Orthorhombic Ca2CuNi2 from first principles

Ca2CuNi2 was derived from Ca2RhNi2 (Immm) by replacing Rh by Cu.

The geometry is from r2SCAN (our DFT code, 500 eV cutoff) under symmetry constraints. Values from PBEsol (our DFT code) follow a separate relaxation.

Computing times, on virtual CPUs of a shared AMD EPYC server
Method | k-points | One run
r2SCAN (our DFT code) | 12×12×12 | 1.8 min on 1 CPU
PBEsol (our DFT code) | 12×12×12 | 74 s on 1 CPU
r2SCAN+rVV10 (our DFT code) | 12×12×12 | 55 s on 1 CPU
TM (VASP) | 12×12×12 | not given
HSE06 (our DFT code) | 10×10×10 | 49 s on 12 CPUs
One run is the wall time to compute the 5-atom cell from scratch, at fixed geometry with those k-points, plus any analysis of its bands, orbitals and charges, which differs between methods.

The properties listed below are for a state with no moment on Ni. The plasma energy is the unscreened one, from the bands' slopes on the Fermi surface, which was sampled on a fine grid of its own, and not on the k-mesh. It is not the plasmon's energy, which is shifted by transitions between bands. Among metals that have been measured, Drude fits to optical data mostly come within 10% of such values for simple and noble metals. They are up to about 40% lower for transition metals and their compounds, and lower still for strongly correlated ones. The mean over directions is a root mean square. The resistivity is only the part that phonons cause in a perfect, ordered crystal, by the Boltzmann equation with harmonic phonons and no thermal expansion. In tests, half of 74 compounds measured 1.1 to 2 times r2SCAN's value, or 1.2 to 2.1 times PBEsol's, in part from their defects. A quarter measured more, carbides often several times as much, and a few about a third less than was computed. The mean over directions is the inverse of the mean conductivity, and is near a polycrystal's value.

The crystal is orthorhombic (Immm). Its primitive cell in extended XYZ format, in Å:
5
Lattice="-2.0944 2.5083 4.335 2.0944 -2.5083 4.335 2.0944 2.5083 -4.335" pbc="T T T"
Ca 0 0 2.648
Ca 0 0 6.022
Ni 0 1.258 0
Ni 0 3.758 0
Cu 2.094 0 0

Formation energy (eV/atom): r2SCAN gives −0.104, PBEsol gives −0.133
Volume per atom (Å³): r2SCAN gives 18.22, PBEsol gives 17.77
Resistivity from phonons at 300 K (mean over directions), in μΩ cm: r2SCAN gives 14.8, PBEsol gives 12.9
Drude plasma energy (mean over directions), in eV: r2SCAN gives 3.86, PBEsol gives 3.87

It has no band gap in r2SCAN. It has none in HSE06 either.

At 0 K, r2SCAN finds no imaginary vibration in a supercell of 320 atoms.